Relaxed structures: Cs2S

Films of Cs2S were cut with (001), (010) or (110) faces. Each has the bulk's composition, and bare surfaces. The in-plane lattice was held at the bulk's, and all atoms relaxed.

Cs2S (Pnma), relaxed in HSE06:
{"group": "Pnma", "cell": {"a": 8.734, "b": 5.407, "c": 10.491}, "sites": [["Cs", "4c", 0.0192, 0.25, 0.8329], ["Cs", "4c", 0.1431, 0.25, 0.423], ["S", "4c", 0.2449, 0.25, 0.1069]]}

The (001) surface of Cs2S (Pnma), 15.4 Å film, relaxed in HSE06:
18
Lattice="8.7356 0 0 0 5.4085 0 0 0 26.7857" pbc="T T F"
Cs 4.79 4.056 6.307
Cs 1.14 1.352 7.076
S 6.525 1.352 7.263
S 2.285 4.056 8.947
Cs 7.563 4.056 9.069
Cs 4.381 1.352 9.825
Cs 0.02 1.352 11.665
Cs 3.13 4.056 12.441
S 6.61 4.056 12.418
Cs 5.605 1.352 14.345
S 2.126 1.352 14.368
Cs 8.716 4.056 15.121
Cs 4.354 4.056 16.96
Cs 1.173 1.352 17.717
S 6.45 1.352 17.839
S 2.21 4.056 19.523
Cs 7.596 4.056 19.71
Cs 3.946 1.352 20.479

The (001) surface of Cs2S (Pnma), 15.4 Å film, relaxed in PBEsol:
18
Lattice="8.5048 0 0 0 5.2867 0 0 0 26.7857" pbc="T T F"
Cs 4.589 3.965 6.448
Cs 1.145 1.322 7.247
S 6.328 1.322 7.356
S 2.221 3.965 9.131
Cs 7.339 3.965 9.126
Cs 4.348 1.322 10.004
Cs 0.104 1.322 11.641
S 6.436 3.965 12.381
Cs 3.021 3.965 12.509
Cs 5.484 1.322 14.277
S 2.069 1.322 14.405
Cs 8.401 3.965 15.144
Cs 4.157 3.965 16.782
Cs 1.166 1.322 17.66
S 6.284 1.322 17.655
S 2.176 3.965 19.429
Cs 7.36 3.965 19.539
Cs 3.916 1.322 20.338

The (001) surface of Cs2S (Pnma), 15.4 Å film, relaxed in r2SCAN:
18
Lattice="8.6349 0 0 0 5.3991 0 0 0 26.7857" pbc="T T F"
Cs 4.663 4.049 6.337
Cs 1.186 1.35 7.148
S 6.434 1.35 7.25
Cs 7.453 4.049 9.045
S 2.268 4.049 9.061
Cs 4.436 1.35 9.966
Cs 0.112 1.35 11.594
S 6.538 4.049 12.363
Cs 3.053 4.049 12.497
Cs 5.582 1.35 14.288
S 2.097 1.35 14.422
Cs 8.523 4.049 15.191
Cs 4.199 4.049 16.82
Cs 1.182 1.35 17.741
S 6.367 1.35 17.725
S 2.201 4.049 19.536
Cs 7.449 4.049 19.638
Cs 3.972 1.35 20.448

The (010) surface of Cs2S (Pnma), 13.2 Å film, relaxed in HSE06:
30
Lattice="10.4933 0 0 0 8.7356 0 0 0 23.5734" pbc="T T F"
Cs 9.296 3.338 5.818
Cs 6.444 7.705 5.818
S 6.335 2.188 6.658
Cs 3.52 3.954 6.719
S 9.405 6.556 6.658
Cs 1.727 8.322 6.719
S 1.122 2.125 8.903
S 4.124 6.493 8.903
Cs 8.629 0.323 8.993
Cs 7.111 4.691 8.993
Cs 4.476 1.133 9.198
Cs 0.771 5.501 9.198
S 6.42 2.221 11.787
Cs 9.64 3.101 11.787
Cs 3.683 4.262 11.787
S 9.32 6.589 11.787
Cs 6.1 7.469 11.787
Cs 1.564 8.63 11.787
Cs 4.476 1.133 14.375
Cs 0.771 5.501 14.375
Cs 8.629 0.323 14.58
Cs 7.111 4.691 14.58
S 1.122 2.125 14.67
S 4.124 6.493 14.67
S 6.335 2.188 16.915
Cs 3.52 3.954 16.854
S 9.405 6.556 16.915
Cs 1.727 8.322 16.854
Cs 9.296 3.338 17.755
Cs 6.444 7.705 17.755

The (010) surface of Cs2S (Pnma), 13.2 Å film, relaxed in PBEsol:
30
Lattice="10.2824 0 0 0 8.5048 0 0 0 23.5734" pbc="T T F"
Cs 9.159 3.186 5.975
Cs 6.265 7.438 5.975
S 6.196 2.131 6.763
Cs 3.404 3.848 6.798
S 9.227 6.383 6.763
Cs 1.737 8.101 6.798
S 1.094 2.076 8.963
S 4.047 6.329 8.963
Cs 8.426 0.324 9.072
Cs 6.998 4.576 9.072
Cs 4.377 1.137 9.266
Cs 0.765 5.389 9.266
S 6.319 2.188 11.787
Cs 9.487 3.027 11.787
Cs 3.58 4.143 11.787
S 9.104 6.441 11.787
Cs 5.936 7.28 11.787
Cs 1.561 8.395 11.787
Cs 4.377 1.137 14.308
Cs 0.765 5.389 14.308
Cs 8.426 0.324 14.501
Cs 6.998 4.576 14.501
S 1.094 2.076 14.611
S 4.047 6.329 14.611
S 6.196 2.131 16.81
Cs 3.404 3.848 16.776
S 9.227 6.383 16.81
Cs 1.737 8.101 16.776
Cs 9.159 3.186 17.598
Cs 6.265 7.438 17.598

The (010) surface of Cs2S (Pnma), 13.2 Å film, relaxed in r2SCAN:
30
Lattice="10.475 0 0 0 8.6349 0 0 0 23.5734" pbc="T T F"
Cs 9.32 3.209 5.869
Cs 6.393 7.526 5.869
S 6.278 2.163 6.638
S 9.435 6.48 6.638
Cs 3.445 3.927 6.694
Cs 1.793 8.244 6.694
S 1.097 2.11 8.912
S 4.14 6.428 8.912
Cs 8.571 0.309 9.01
Cs 7.141 4.626 9.01
Cs 4.457 1.172 9.214
Cs 0.781 5.49 9.214
S 6.424 2.24 11.787
Cs 9.658 3.062 11.787
Cs 3.627 4.213 11.787
S 9.288 6.557 11.787
Cs 6.054 7.379 11.787
Cs 1.611 8.531 11.787
Cs 4.457 1.172 14.36
Cs 0.781 5.49 14.36
Cs 8.571 0.309 14.563
Cs 7.141 4.626 14.563
S 1.097 2.11 14.662
S 4.14 6.428 14.662
S 6.278 2.163 16.935
Cs 3.445 3.927 16.88
S 9.435 6.48 16.935
Cs 1.793 8.244 16.88
Cs 9.32 3.209 17.704
Cs 6.393 7.526 17.704

The (110) surface of Cs2S (Pnma), 13.5 Å film, relaxed in HSE06:
36
Lattice="10.2744 0 0 0 10.4933 0 0 0 26.251" pbc="T T F"
Cs 0.795 8.89 6.547
Cs 8.495 3.974 6.881
Cs 3.241 5.878 7.485
S 9.574 1.066 7.85
S 3.825 9.045 8.017
Cs 6.35 0.765 8.605
Cs 2.5 1.689 8.671
S 0.037 6.098 8.769
Cs 6.942 7.331 8.877
S 5.549 4.118 9.502
Cs 10.189 9.399 10.32
Cs 9.052 3.401 10.631
Cs 2.428 4.86 11.162
Cs 3.704 9.027 11.386
S 7.095 9.333 11.956
S 1.919 1.49 12.216
Cs 5.428 2.014 12.401
Cs 6.055 6.061 12.453
Cs 9.104 0.814 13.798
Cs 9.731 7.26 13.85
S 2.965 6.736 14.035
S 8.063 4.087 14.295
Cs 1.18 3.78 14.865
Cs 2.456 10.107 15.089
Cs 6.107 8.647 15.62
Cs 4.97 4.153 15.931
S 9.609 9.365 16.749
Cs 8.217 2.085 17.374
S 4.847 0.852 17.482
Cs 8.809 6.012 17.646
Cs 2.384 6.936 17.58
S 1.059 3.798 18.234
S 5.585 6.312 18.401
Cs 1.643 0.632 18.766
Cs 6.664 9.22 19.37
Cs 4.089 3.644 19.704

The (110) surface of Cs2S (Pnma), 13.5 Å film, relaxed in PBEsol:
36
Lattice="10.014 0 0 0 10.2824 0 0 0 26.251" pbc="T T F"
Cs 0.764 8.68 6.659
Cs 8.204 3.904 7.034
Cs 3.172 5.725 7.563
S 9.339 1.041 7.945
S 3.709 8.844 8.153
Cs 2.47 1.686 8.745
Cs 6.196 0.73 8.781
S 0.056 5.961 8.876
Cs 6.784 7.198 8.967
S 5.441 4.036 9.576
Cs 9.998 9.205 10.363
Cs 8.865 3.296 10.695
Cs 2.395 4.792 11.188
Cs 3.613 8.868 11.456
S 6.94 9.156 11.951
S 1.865 1.49 12.206
Cs 5.9 5.942 12.446
Cs 5.311 1.987 12.45
Cs 8.874 0.801 13.805
Cs 9.464 7.128 13.801
S 2.896 6.631 14.045
S 7.834 4.015 14.3
Cs 1.147 3.726 14.794
Cs 2.365 9.933 15.063
Cs 5.909 8.438 15.556
Cs 4.776 4.064 15.888
S 9.334 9.177 16.675
Cs 7.991 2.057 17.284
S 4.704 0.82 17.375
Cs 8.578 5.872 17.469
Cs 2.29 6.827 17.506
S 1.051 3.703 18.098
S 5.435 6.183 18.306
Cs 1.588 0.584 18.688
Cs 6.57 9.046 19.217
Cs 3.996 3.539 19.592

The (110) surface of Cs2S (Pnma), 13.5 Å film, relaxed in r2SCAN:
36
Lattice="10.1839 0 0 0 10.475 0 0 0 26.251" pbc="T T F"
Cs 0.765 8.84 6.536
Cs 8.303 3.972 6.946
Cs 3.208 5.839 7.467
S 9.474 1.048 7.834
S 3.765 9.018 8.05
Cs 6.283 0.747 8.714
Cs 2.487 1.728 8.656
S 0.038 6.065 8.818
Cs 6.898 7.355 8.874
S 5.511 4.116 9.502
Cs 10.164 9.379 10.308
Cs 9.003 3.326 10.661
Cs 2.417 4.877 11.157
Cs 3.669 9.024 11.413
S 7.052 9.344 11.935
S 1.886 1.509 12.191
Cs 5.386 2.032 12.447
Cs 6.013 6.055 12.409
Cs 9.012 0.818 13.842
Cs 9.639 7.269 13.804
S 2.955 6.747 14.06
S 7.973 4.107 14.315
Cs 1.172 3.787 14.838
Cs 2.424 10.115 15.094
Cs 6.022 8.564 15.59
Cs 4.861 4.141 15.943
S 9.513 9.354 16.749
S 4.803 0.828 17.433
Cs 8.127 2.118 17.377
Cs 8.742 5.985 17.537
Cs 2.354 6.965 17.595
S 1.076 3.78 18.201
S 5.551 6.285 18.417
Cs 1.633 0.601 18.784
Cs 6.722 9.209 19.305
Cs 4.076 3.603 19.715
